Relaxed structures: Ge4SSe7

Biaxial strain was applied to Ge4SSe7 in the (010) plane. Positive strain is tensile. Indices refer to the conventional cell of the ordered crystal (C2). On the tetragonal axes of the simpler crystal in which S and Se aren't told apart, (010) is of the type {100}. The atoms and the rest of the lattice relaxed, so that the only stress is the imposed one.

Ge4SSe7 (C2), relaxed in PBE+D3(BJ) (CP2K) (doubtful: it relaxed to a cell whose proportions differ from the given one's by over 8%):
{"group": "C2", "cell": {"a": 11.355, "b": 5.624, "c": 11.182, "beta": 118.92}, "sites": [["Ge", "4c", 0.123, 0.8101, 0.4398], ["Ge", "4c", 0.1253, 0.8109, 0.9366], ["S", "2b", 0, 0.5695, 0.5], ["Se", "2a", 0, 0.5458, 0], ["Se", "4c", 0.0029, 0.074, 0.7478], ["Se", "4c", 0.2481, 0.0598, 0.1322], ["Se", "4c", 0.2484, 0.5625, 0.3675]]}

Ge4SSe7 (C2), +0.5% biaxial strain in the (010) plane, relaxed in r2SCAN (our DFT code):
{"group": "C2", "cell": {"a": 11.156, "b": 5.94, "c": 11.26, "beta": 116.07}, "sites": [["Ge", "4c", 0.1829, 0.6882, 0.5603], ["Ge", "4c", 0.1886, 0.1899, 0.0635], ["S", "2b", 0, 0.9036, 0.5], ["Se", "2a", 0, 0.4279, 0], ["Se", "4c", 0.1297, 0.9404, 0.8821], ["Se", "4c", 0.1339, 0.4378, 0.3809], ["Se", "4c", 0.2461, 0.453, 0.7486]]}

Ge4SSe7 (C2), +0.5% biaxial strain in the (010) plane, relaxed in PBE (our DFT code):
{"group": "C2", "cell": {"a": 11.297, "b": 6.06, "c": 11.426, "beta": 115.75}, "sites": [["Ge", "4c", 0.1831, 0.6881, 0.5603], ["Ge", "4c", 0.1888, 0.1895, 0.0637], ["S", "2b", 0, 0.8996, 0.5], ["Se", "2a", 0, 0.4245, 0], ["Se", "4c", 0.1307, 0.9395, 0.8842], ["Se", "4c", 0.1359, 0.4396, 0.3818], ["Se", "4c", 0.2461, 0.4561, 0.7484]]}

Ge4SSe7 (C2), +0.5% biaxial strain in the (010) plane, relaxed in PBE+D3(BJ) (CP2K) (doubtful: it relaxed to a cell whose proportions differ from the given one's by over 8%):
{"group": "C2", "cell": {"a": 11.413, "b": 5.604, "c": 11.239, "beta": 118.93}, "sites": [["Ge", "4c", 0.1226, 0.8101, 0.4398], ["Ge", "4c", 0.125, 0.8109, 0.9364], ["S", "2b", 0, 0.5695, 0.5], ["Se", "2a", 0, 0.5458, 0], ["Se", "4c", 0.0029, 0.074, 0.7477], ["Se", "4c", 0.2481, 0.0597, 0.1313], ["Se", "4c", 0.2484, 0.5627, 0.3683]]}

Ge4SSe7 (C2), +1% biaxial strain in the (010) plane, relaxed in r2SCAN (our DFT code):
{"group": "C2", "cell": {"a": 11.212, "b": 5.925, "c": 11.316, "beta": 116.07}, "sites": [["Ge", "4c", 0.1827, 0.6882, 0.5605], ["Ge", "4c", 0.1884, 0.1899, 0.0637], ["S", "2b", 0, 0.9032, 0.5], ["Se", "2a", 0, 0.4277, 0], ["Se", "4c", 0.1305, 0.9403, 0.883], ["Se", "4c", 0.1348, 0.438, 0.3816], ["Se", "4c", 0.2462, 0.4533, 0.7486]]}

Ge4SSe7 (C2), +1% biaxial strain in the (010) plane, relaxed in PBE (our DFT code):
{"group": "C2", "cell": {"a": 11.353, "b": 6.045, "c": 11.483, "beta": 115.75}, "sites": [["Ge", "4c", 0.1828, 0.6881, 0.5604], ["Ge", "4c", 0.1886, 0.1896, 0.0639], ["S", "2b", 0, 0.8992, 0.5], ["Se", "2a", 0, 0.4242, 0], ["Se", "4c", 0.1316, 0.9395, 0.8851], ["Se", "4c", 0.1368, 0.4396, 0.3826], ["Se", "4c", 0.2461, 0.4565, 0.7484]]}

Ge4SSe7 (C2), +1% biaxial strain in the (010) plane, relaxed in PBE+D3(BJ) (CP2K) (doubtful: it relaxed to a cell whose proportions differ from the given one's by over 8%):
{"group": "C2", "cell": {"a": 11.47, "b": 5.583, "c": 11.295, "beta": 118.93}, "sites": [["Ge", "4c", 0.1223, 0.8102, 0.4396], ["Ge", "4c", 0.1246, 0.8108, 0.9362], ["S", "2b", 0, 0.5694, 0.5], ["Se", "2a", 0, 0.5457, 0], ["Se", "4c", 0.003, 0.0742, 0.7477], ["Se", "4c", 0.2481, 0.0596, 0.1305], ["Se", "4c", 0.2483, 0.5627, 0.3691]]}

Ge4SSe7 (C2), +1.5% biaxial strain in the (010) plane, relaxed in r2SCAN (our DFT code):
{"group": "C2", "cell": {"a": 11.267, "b": 5.908, "c": 11.372, "beta": 116.07}, "sites": [["Ge", "4c", 0.1825, 0.6881, 0.5606], ["Ge", "4c", 0.1882, 0.19, 0.0639], ["S", "2b", 0, 0.9029, 0.5], ["Se", "2a", 0, 0.4275, 0], ["Se", "4c", 0.1314, 0.9404, 0.8838], ["Se", "4c", 0.1356, 0.4378, 0.3825], ["Se", "4c", 0.2461, 0.4535, 0.7486]]}

Ge4SSe7 (C2), +1.5% biaxial strain in the (010) plane, relaxed in PBE (our DFT code):
{"group": "C2", "cell": {"a": 11.409, "b": 6.03, "c": 11.54, "beta": 115.75}, "sites": [["Ge", "4c", 0.1826, 0.688, 0.5606], ["Ge", "4c", 0.1884, 0.1896, 0.0641], ["S", "2b", 0, 0.8987, 0.5], ["Se", "2a", 0, 0.4239, 0], ["Se", "4c", 0.1325, 0.9396, 0.886], ["Se", "4c", 0.1377, 0.4396, 0.3835], ["Se", "4c", 0.2461, 0.4569, 0.7484]]}

Ge4SSe7 (C2), +1.5% biaxial strain in the (010) plane, relaxed in PBE+D3(BJ) (CP2K) (doubtful: it relaxed to a cell whose proportions differ from the given one's by over 8%):
{"group": "C2", "cell": {"a": 11.527, "b": 5.561, "c": 11.35, "beta": 118.93}, "sites": [["Ge", "4c", 0.122, 0.8102, 0.4395], ["Ge", "4c", 0.1242, 0.8108, 0.936], ["S", "2b", 0, 0.5694, 0.5], ["Se", "2a", 0, 0.5456, 0], ["Se", "4c", 0.003, 0.0743, 0.7476], ["Se", "4c", 0.2481, 0.0595, 0.1297], ["Se", "4c", 0.2483, 0.5628, 0.3698]]}

Ge4SSe7 (C2), +1.5% biaxial strain in the (010) plane, other dimensions held, relaxed in r2SCAN (our DFT code):
{"group": "C2", "cell": {"a": 11.267, "b": 5.955, "c": 11.372, "beta": 116.07}, "sites": [["Ge", "4c", 0.1827, 0.6881, 0.5605], ["Ge", "4c", 0.1884, 0.1899, 0.0637], ["S", "2b", 0, 0.9005, 0.5], ["Se", "2a", 0, 0.4251, 0], ["Se", "4c", 0.1318, 0.9402, 0.8843], ["Se", "4c", 0.1362, 0.4382, 0.3829], ["Se", "4c", 0.2462, 0.4558, 0.7486]]}

Ge4SSe7 (C2), +1.5% biaxial strain in the (010) plane, other dimensions held, relaxed in PBE (our DFT code):
{"group": "C2", "cell": {"a": 11.409, "b": 6.075, "c": 11.54, "beta": 115.75}, "sites": [["Ge", "4c", 0.1828, 0.6881, 0.5604], ["Ge", "4c", 0.1886, 0.1895, 0.0639], ["S", "2b", 0, 0.8966, 0.5], ["Se", "2a", 0, 0.4215, 0], ["Se", "4c", 0.1329, 0.9393, 0.8865], ["Se", "4c", 0.1382, 0.44, 0.3838], ["Se", "4c", 0.2462, 0.4591, 0.7484]]}

Ge4SSe7 (C2), +1.5% biaxial strain in the (010) plane, other dimensions held, relaxed in PBE+D3(BJ) (CP2K) (doubtful: it relaxed to a cell whose proportions differ from the given one's by over 8%):
{"group": "C2", "cell": {"a": 11.527, "b": 5.625, "c": 11.35, "beta": 118.93}, "sites": [["Ge", "4c", 0.1224, 0.8105, 0.4396], ["Ge", "4c", 0.1247, 0.8108, 0.9363], ["S", "2b", 0, 0.573, 0.5], ["Se", "2a", 0, 0.5489, 0], ["Se", "4c", 0.0028, 0.0709, 0.7478], ["Se", "4c", 0.2479, 0.0597, 0.129], ["Se", "4c", 0.248, 0.5622, 0.3703]]}
